C2H4Sb4 (P21/c)

C2H4Sb4 was modelled from C2H4N4 (P21/c) by replacing N by Sb.

Method
Our DFT code relaxed the cell in r2SCAN+D3(BJ), with our DFT code's soft PAW datasets, plane waves to 500 eV, Gaussian smearing of 0.1 eV. A copy was also relaxed with rVV10 (our DFT code).

Computing times, on virtual CPUs of a shared AMD EPYC server
Method | k-points | One run
r2SCAN+D3(BJ) (our DFT code) | 5×2×2 | 1.9 min on 2 CPUs
r2SCAN+D3(BJ) (VASP) | 5×2×2 | not given
rVV10 (our DFT code) | 5×2×2 | 60 s on 2 CPUs
MVS (VASP) | 5×2×2 | not given
r2SCAN+rVV10 (VASP) | 5×2×2 | not given
HSEsol (VASP) | 3×1×1 | not given
HSE06+D3(BJ) (our DFT code) | 5×2×2 | 3 min on 6 CPUs
One run is the wall time to compute the 40-atom cell from scratch, at fixed geometry with those k-points, plus any analysis of its bands, orbitals and charges, which differs between methods.

An atom moved by 2.6 Å as the cell relaxed, so its bonds may not be those that it was built with. The cell's proportions changed by 68% as it relaxed. The formation energy's elemental references include diamond-cubic C.

Structure
{"space_group": "P21/c (No. 14)", "abc_angstrom": [3.616, 16.478, 12.315], "angles": [90, 101.92, 90], "sites": [["H", "4e", 0.57, 0.1959, 0.0847], ["H", "4e", 0.4164, 0.4346, 0.4037], ["H", "4e", 0.0278, 0.0881, 0.0704], ["H", "4e", 0.1358, 0.1875, 0.2303], ["C", "4e", 0.2192, 0.4069, 0.1737], ["C", "4e", 0.4029, 0.5826, 0.0164], ["Sb", "4e", 0.7944, 0.1194, 0.1703], ["Sb", "4e", 0.3334, 0.3458, 0.3272], ["Sb", "4e", 0.1157, 0.3408, 0.017], ["Sb", "4e", 0.6548, 0.4888, 0.1406]]}

Properties
Property | r2SCAN+D3(BJ) | rVV10
Formation energy (eV/atom) | 0.700 | 0.686
Volume per atom (Å³) | 17.95 | 18.59
Highest phonon at Γ (cm⁻¹) | n/a | 1835

It has no band gap in r2SCAN+D3(BJ). It has none in HSE06+D3(BJ) either.

Stability
At 0 K, rVV10 finds no imaginary vibration at the zone centre. In r2SCAN+D3(BJ) it is unstable against its elements.